Monoclinic CsRb3Br8 from first principles

This crystal was derived from CsBr2 (C2/m) by replacing 75% of the Cs by Rb in an ordered pattern.

We optimised the atoms and lattice with plane-wave HSE06 in our DFT code, keeping the symmetry. For comparison we relaxed it with r2SCAN (our DFT code) and r2SCAN+SOC (our DFT code).

Computing times, on virtual CPUs of a shared AMD EPYC server
Method | k-points | One run
HSE06 (our DFT code) | 3×2×3 | 62 s on 2 CPUs
r2SCAN (our DFT code) | 4×3×4 | 1.9 min on 1 CPU
r2SCAN+SOC (our DFT code) | 4×3×4 | 1.7 min on 2 CPUs
Hartree-Fock (VASP) | 2×2×2 | not given
One run is the wall time to compute the 12-atom cell from scratch, at fixed geometry with those k-points, plus any analysis of its bands, orbitals and charges, which differs between methods. Semilocal runs correct the energies, forces and stresses of HSE06 (our DFT code) for a coarse k-mesh, and a single run's time leaves them out.

The formation energy's elemental references include the Br2 molecule. The HSE06 k-mesh is coarse, which can put its gap about 0.05 eV off.

Monoclinic, Cm (No. 8), with a = 19.613 Å, b = 6.592 Å, c = 9.139 Å, β = 115.9°
Br 2a (0.3377, 0, 0.514), 2a (0.8451, 0, 0.020), 2a (0.1643, 0, 0.996), 2a (0.6647, 0, 0.478), 2a (0.4483, 0, 0.860), 2a (0.9534, 0, 0.354), 2a (0.0453, 0, 0.639), 2a (0.5433, 0, 0.141)
Rb 2a (0.1416, 0, 0.345), 2a (0.3582, 0, 0.158), 2a (0.8602, 0, 0.653)
Cs 2a (0.6378, 0, 0.841)

Cs has 8 Br at 3.54 to 3.93 Å; Rb has 8 Br at 3.40 to 3.91 Å.

At 0 K, HSE06 finds no imaginary vibration at the zone centre, though PBEsol in our DFT code finds a vibration that is very soft or unstable.

Property | HSE06 | r2SCAN | r2SCAN+SOC
Band gap (eV) | 3.06 | 2.15 | 2.10
Formation energy (eV/atom) | −1.336 | −1.482 | −1.481
Volume per atom (Å³) | 44.30 | 42.77 | 42.78

In HSE06 the gap is nearly direct in this ordered cell. Hartree-Fock typically makes a semiconductor's gap 5.9 eV too wide. Hartree-Fock in the program VASP disagrees on the band gap, giving 9.02 eV. Hartree-Fock in our DFT code has no result, as its relaxation didn't settle in 14 steps.